Ba3Sr3Mg2 (Immm)

The starting structure is a calculated one from the Alexandria database (agm005577364).

Method
The geometry is from r2SCAN (our DFT code, 500 eV cutoff) under symmetry constraints. Single-point runs followed with the hybrid HSE06 (our DFT code). Values from PBEsol (our DFT code) and the machine-learned potential PET-OMAD-S follow a separate relaxation.

Computing times, on virtual CPUs of a shared Intel Xeon server
Method | k-points | One run
r2SCAN (our DFT code) | 7×7×7 | 2.6 min on 4 CPUs
r2SCAN (VASP) | 7×7×7 | not given
PBEsol (our DFT code) | 7×7×7 | 1.7 min on 2 CPUs
r2SCAN+SOC (our DFT code) | 7×7×7 | 5.7 min on 6 CPUs
HSE06 (our DFT code) | 7×7×7 | 5.5 min on 16 CPUs
HISS (our DFT code) | 7×7×7 | 2.6 min on 16 CPUs
PET-OMAD-S | n/a | under 1 s on 1 CPU
One run is the wall time to compute the 8-atom cell from scratch, at fixed geometry with those k-points, plus any analysis of its bands, orbitals and charges, which differs between methods.

HSE06 tends to make a metal's bands too wide and its moments too large, so a GGA is often nearer to measurement. The density of states is a broadened average over interpolated bands, and can be 20% or more from the value at the Fermi level itself.

Properties
Property | r2SCAN | HSE06 | PBEsol | PET-OMAD-S
Formation energy (eV/atom) | −0.020 | n/a | −0.025 | −0.021
Volume per atom (Å³) | 50.54 | n/a | 46.62 | 46.48
Bulk modulus (GPa) | n/a | n/a | 13 | 12
Density of states at E_F (states/eV per atom) | 1.09 | 0.93 | 1.19 | n/a
Shear modulus (GPa) | n/a | n/a | 9 | 8
Debye temperature from elasticity (K) | n/a | n/a | 149 | 147
Highest phonon at Γ (cm⁻¹) | n/a | n/a | 162 | 160

It has no band gap in r2SCAN. It has none in HSE06 or HISS either.

Stability
At 0 K, PBEsol finds no imaginary vibration at the zone centre.

Structure
The crystal is orthorhombic (Immm). Its primitive cell in extended XYZ format, in Å:
8
Lattice="-6.0689 0 0 0 6.0959 0 3.0344 -3.0479 -10.929" pbc="T T T"
Mg -3.034 3.048 -5.5
Mg 0 0 -5.429
Sr -3.034 3.048 0
Sr 0 3.048 -3.408
Sr -3.034 0 -7.521
Ba 0 0 0
Ba 0 3.048 -7.617
Ba -3.034 0 -3.312